Relaxed structures: CsCaSbCl6

The amount of Pb in CsCaSbCl6 was varied, by putting it in place of one Sb atom in cells of 54 and 36 atoms. In each cell the atoms and the lattice relaxed.

CsCaSbCl6 (P312), relaxed in r2SCAN:
{"group": "P312", "cell": {"a": 7.069, "c": 7.68}, "sites": [["Ca", "1d", "1/3", "2/3", 0.5], ["Cl", "6l", 0.3771, 0.0075, 0.6997], ["Cs", "1a", 0, 0, 0], ["Sb", "1f", "2/3", "1/3", 0.5]]}

Pb substituting for Sb in CsCaSbCl6 (P312), 16.7% Pb, spin-polarized, relaxed in r2SCAN:
{"group": "R32", "cell": {"a": 12.288, "c": 45.859}, "sites": [["Ca", "9d", 0, 0.6674, 0], ["Ca", "9e", 0, 0.6641, 0.5], ["Cl", "18f", 0.0635, 0.8502, 0.4623], ["Cl", "18f", 0.0807, 0.8784, 0.6338], ["Cl", "18f", 0.0809, 0.8845, 0.134], ["Cl", "18f", 0.0843, 0.8781, 0.2994], ["Cl", "18f", 0.0862, 0.8807, 0.9667], ["Cl", "18f", 0.0965, 0.8922, 0.8014], ["Cs", "18f", 0.0006, 0.3195, 0.5832], ["Pb", "3b", 0, 0, 0.5], ["Sb", "3a", 0, 0, 0], ["Sb", "6c", 0, 0, 0.167], ["Sb", "6c", 0, 0, 0.3322]]}

Pb substituting for Sb in CsCaSbCl6 (P312), 16.7% Pb, spin-polarized, relaxed in PBEsol:
{"group": "R32", "cell": {"a": 12.198, "c": 45.004}, "sites": [["Ca", "9d", 0, 0.6676, 0], ["Ca", "9e", 0, 0.6641, 0.5], ["Cl", "18f", 0.0638, 0.855, 0.4625], ["Cl", "18f", 0.0795, 0.8802, 0.1327], ["Cl", "18f", 0.081, 0.8778, 0.6331], ["Cl", "18f", 0.0826, 0.877, 0.2991], ["Cl", "18f", 0.0858, 0.8804, 0.9663], ["Cl", "18f", 0.0916, 0.8875, 0.8006], ["Cs", "18f", 0.0012, 0.3231, 0.417], ["Pb", "3b", 0, 0, 0.5], ["Sb", "3a", 0, 0, 0], ["Sb", "6c", 0, 0, 0.1664], ["Sb", "6c", 0, 0, 0.3326]]}

Pb substituting for Sb in CsCaSbCl6 (P312), 25% Pb, spin-polarized, relaxed in r2SCAN:
36
Lattice="-3.5414 6.1338 7.6708 3.5423 -6.1354 7.6727 14.1698 0.0015 0.001" pbc="T T T"
Cs 0.001 -0.001 0.004
Cl 4.42 0.004 2.263
Cl 11.522 0.043 2.304
Ca 3.542 -2.069 3.831
Ca 10.626 -2.045 3.837
Pb 3.544 2.046 3.836
Sb 10.628 2.039 3.837
Cl 9.263 -3.862 5.371
Cl 16.342 -3.869 5.372
Cl 5.803 -2.315 5.362
Cl 12.882 -2.313 5.37
Cl 2.665 0.001 5.402
Cl 9.725 0.046 5.366
Cl 5.754 2.306 5.403
Cl 12.801 2.269 5.371
Cl 2.213 3.825 5.408
Cl 9.355 3.817 5.373
Cs 10.637 -6.129 7.673
Cs 0 0.001 7.668
Cs 7.073 -0.007 7.672
Cl 4.876 -3.828 9.943
Cl 8.417 -2.306 9.942
Cl 11.998 -3.862 9.976
Cl 15.446 -2.318 9.974
Cl 4.44 0.046 9.983
Cl 11.526 0.057 9.972
Cl 1.373 2.26 9.968
Cl 8.445 2.263 9.979
Cl 4.829 3.817 9.973
Cl 11.908 3.815 9.974
Ca 3.522 -2.034 11.514
Ca 10.65 -2.032 11.509
Sb 3.549 2.047 11.508
Sb 10.623 2.048 11.508
Cl 2.645 0.057 13.047
Cl 9.74 0.05 13.041

Pb substituting for Sb in CsCaSbCl6 (P312), 25% Pb, spin-polarized, relaxed in PBEsol:
36
Lattice="-3.5193 6.0957 7.5262 3.5202 -6.0971 7.528 14.078 -0.0006 0.0009" pbc="T T T"
Cs 0.005 0.006 0.007
Cs 7.039 -0.001 0
Cl 4.364 -0.004 2.184
Cl 11.44 0.035 2.237
Ca 3.519 -2.059 3.752
Ca 10.558 -2.033 3.764
Pb 3.52 2.032 3.764
Sb 10.557 2.024 3.762
Cl 9.201 -3.824 5.294
Cl 16.237 -3.833 5.294
Cl 5.757 -2.304 5.277
Cl 12.79 -2.304 5.292
Cl 2.669 -0.013 5.326
Cl 9.666 0.039 5.281
Cl 5.719 2.304 5.323
Cl 12.713 2.261 5.293
Cl 2.179 3.781 5.343
Cl 9.287 3.785 5.293
Cs 0.008 0.001 7.52
Cs 7.025 -0.009 7.528
Cl 4.844 -3.78 9.729
Cl 8.376 -2.297 9.732
Cl 11.921 -3.826 9.761
Cl 15.36 -2.313 9.763
Cl 4.404 0.04 9.778
Cl 11.443 0.053 9.762
Cl 1.37 2.261 9.751
Cl 8.387 2.253 9.774
Cl 4.81 3.782 9.761
Cl 11.835 3.781 9.762
Ca 3.498 -2.021 11.303
Ca 10.584 -2.019 11.292
Sb 3.527 2.035 11.291
Sb 10.552 2.033 11.293
Cl 9.688 0.042 12.822
Cl 2.644 0.054 12.83
